Relaxed structures: MgCr3Fe2O8

One point defect at a time was put into MgCr3Fe2O8: O vacancy (next to 2 Cr and 2 Fe); Fe vacancy (4-fold site); Fe vacancy (6-fold site). The perfect cell has 28 atoms. Its lattice was held, and the atoms relaxed.

MgCr3Fe2O8 (R3m), spin-polarized, relaxed in r2SCAN:
{"group": "R3m", "cell": {"a": 5.918, "c": 14.449}, "sites": [["Cr", "9b", 0.1676, 0.3352, 0.4575], ["Fe", "3a", 0, 0, 0.2471], ["Fe", "3a", 0, 0, 0.6247], ["Mg", "3a", 0, 0, 0.0014], ["O", "3a", 0, 0, 0.3842], ["O", "3a", 0, 0, 0.8635], ["O", "9b", 0.0261, 0.513, 0.3813], ["O", "9b", 0.1775, 0.3549, 0.2021]]}

MgCr3Fe2O8 (R3m), spin-polarized, relaxed in PBEsol:
{"group": "R3m", "cell": {"a": 5.888, "c": 14.228}, "sites": [["Cr", "9b", 0.1674, 0.3348, 0.4577], ["Fe", "3a", 0, 0, 0.2444], ["Fe", "3a", 0, 0, 0.6233], ["Mg", "3a", 0, 0, 0.0025], ["O", "3a", 0, 0, 0.3847], ["O", "3a", 0, 0, 0.8635], ["O", "9b", 0.0276, 0.5138, 0.3821], ["O", "9b", 0.1762, 0.3524, 0.2019]]}

A neutral O vacancy (next to 2 Cr and 2 Fe) in MgCr3Fe2O8 (R3m), 28-atom cell, spin-polarized, relaxed in PBEsol:
27
Lattice="-2.944 5.0991 0 2.944 5.0991 0 -2.944 1.6997 -9.4854" pbc="T T T"
Mg -0.009 6.804 -9.457
O -2.95 5.103 -8.778
O -4.301 7.744 -8.812
O -1.604 7.725 -8.801
O -2.969 10.051 -8.812
Cr -1.479 4.253 -7.713
Cr -2.945 6.819 -7.749
Cr -1.49 9.339 -7.749
O -2.952 8.503 -6.693
O -2.961 3.497 -6.618
O -4.324 5.896 -6.602
O -1.564 5.915 -6.618
Fe -0.002 6.8 -6
Fe -2.937 5.095 -5.342
Mg 0.002 3.398 -4.703
O -1.6 4.323 -4.037
O -2.923 6.664 -4.019
O -0.008 6.803 -3.983
O -1.345 9.398 -4.019
Cr 1.498 5.934 -2.958
Cr -1.452 5.962 -2.93
Cr -0.001 8.475 -2.93
O -1.537 2.494 -1.853
O -2.936 5.094 -1.933
O 0.016 5.183 -1.853
Fe 0.09 3.347 -1.301
Fe -0.089 6.85 -0.699

A neutral Fe vacancy (4-fold site) in MgCr3Fe2O8 (R3m), 28-atom cell, spin-polarized, relaxed in r2SCAN:
27
Lattice="-2.959 5.1252 0 2.959 5.1252 0 -2.959 1.7084 -9.6329" pbc="T T T"
Mg 0 6.834 -9.574
O -2.959 5.125 -8.956
O -4.303 7.766 -8.98
O -1.615 7.766 -8.98
O -2.959 10.094 -8.98
Cr -1.491 4.278 -7.815
Cr -2.959 6.82 -7.815
Cr -1.468 9.403 -7.815
O -2.959 8.542 -6.825
O -2.959 3.628 -6.744
O -4.256 5.874 -6.744
O -1.662 5.874 -6.744
Fe -2.959 5.125 -5.507
Mg -2.959 8.542 -4.861
O -1.609 4.346 -4.127
O -2.959 6.684 -4.127
O -1.35 9.471 -4.127
O 0 6.834 -3.896
Cr -1.485 5.976 -3.031
Cr 1.485 5.976 -3.031
Cr 0 8.548 -3.031
O -2.959 5.125 -1.953
O -1.565 2.513 -1.839
O 0 5.224 -1.839
O -1.394 7.639 -1.839
Fe 0 3.417 -1.243
Fe 0 6.834 -0.563

A neutral Fe vacancy (4-fold site) in MgCr3Fe2O8 (R3m), 28-atom cell, spin-polarized, relaxed in PBEsol:
27
Lattice="-2.944 5.0991 0 2.944 5.0991 0 -2.944 1.6997 -9.4854" pbc="T T T"
Mg 0 6.799 -9.423
O -2.944 5.099 -8.782
O -4.282 7.726 -8.79
O -1.606 7.726 -8.79
O -2.944 10.044 -8.79
Cr -1.491 4.26 -7.656
Cr -2.944 6.777 -7.656
Cr -1.453 9.359 -7.656
O -2.944 8.499 -6.696
O -2.944 3.631 -6.603
O -4.216 5.833 -6.603
O -1.672 5.833 -6.603
Fe -2.944 5.099 -5.421
Mg -2.944 8.499 -4.759
O -1.634 4.343 -4.119
O -2.944 6.612 -4.119
O -1.31 9.442 -4.119
O 0 6.799 -3.876
Cr -1.474 5.948 -3.013
Cr 1.474 5.948 -3.013
Cr 0 8.501 -3.013
O -1.555 2.501 -1.857
O -2.944 5.099 -1.95
O 0 5.195 -1.857
O -1.389 7.601 -1.857
Fe 0 3.399 -1.238
Fe 0 6.799 -0.565

A neutral Fe vacancy (6-fold site) in MgCr3Fe2O8 (R3m), 28-atom cell, spin-polarized, relaxed in r2SCAN:
27
Lattice="-2.959 5.1252 0 2.959 5.1252 0 -2.959 1.7084 -9.6329" pbc="T T T"
Mg 0 6.834 -9.621
O -2.959 5.125 -8.917
O -4.375 7.724 -8.779
O -1.543 7.724 -8.779
O -2.959 10.177 -8.779
Cr -1.435 4.245 -7.899
Cr -2.959 6.885 -7.899
Cr -1.524 9.37 -7.899
O -2.959 8.542 -6.786
O -2.959 3.537 -6.671
O -4.334 5.919 -6.671
O -1.584 5.919 -6.671
Fe 0 6.834 -6.078
Fe -2.959 5.125 -5.394
Mg 0 3.417 -4.759
O -1.621 4.353 -4.156
O -2.959 6.67 -4.156
O -1.338 9.478 -4.156
O 0 6.834 -4.119
Cr -1.468 5.986 -2.976
Cr 1.468 5.986 -2.976
Cr 0 8.529 -2.976
O -1.506 2.547 -2.018
O -2.959 5.125 -1.965
O 0 5.155 -2.018
O -1.453 7.673 -2.018
Fe 0 3.417 -1.322

A neutral Fe vacancy (6-fold site) in MgCr3Fe2O8 (R3m), 28-atom cell, spin-polarized, relaxed in PBEsol:
27
Lattice="-2.944 5.0991 0 2.944 5.0991 0 -2.944 1.6997 -9.4854" pbc="T T T"
Mg 0 6.799 -9.454
O -2.944 5.099 -8.774
O -4.339 7.693 -8.65
O -1.549 7.693 -8.65
O -2.944 10.11 -8.65
Cr -1.433 4.227 -7.776
Cr -2.944 6.844 -7.776
Cr -1.511 9.326 -7.776
O -2.944 8.499 -6.68
O -2.944 3.52 -6.582
O -4.312 5.889 -6.582
O -1.576 5.889 -6.582
Fe 0 6.799 -6
Fe -2.944 5.099 -5.341
Mg 0 3.399 -4.666
O -1.621 4.335 -4.073
O -2.944 6.627 -4.073
O -1.323 9.434 -4.073
O 0 6.799 -4.034
Cr -1.454 5.959 -2.921
Cr 1.454 5.959 -2.921
Cr 0 8.478 -2.921
O -1.508 2.529 -2.004
O 0 5.141 -2.004
O -1.436 7.628 -2.004
O -2.944 5.099 -1.934
Fe 0 3.399 -1.312
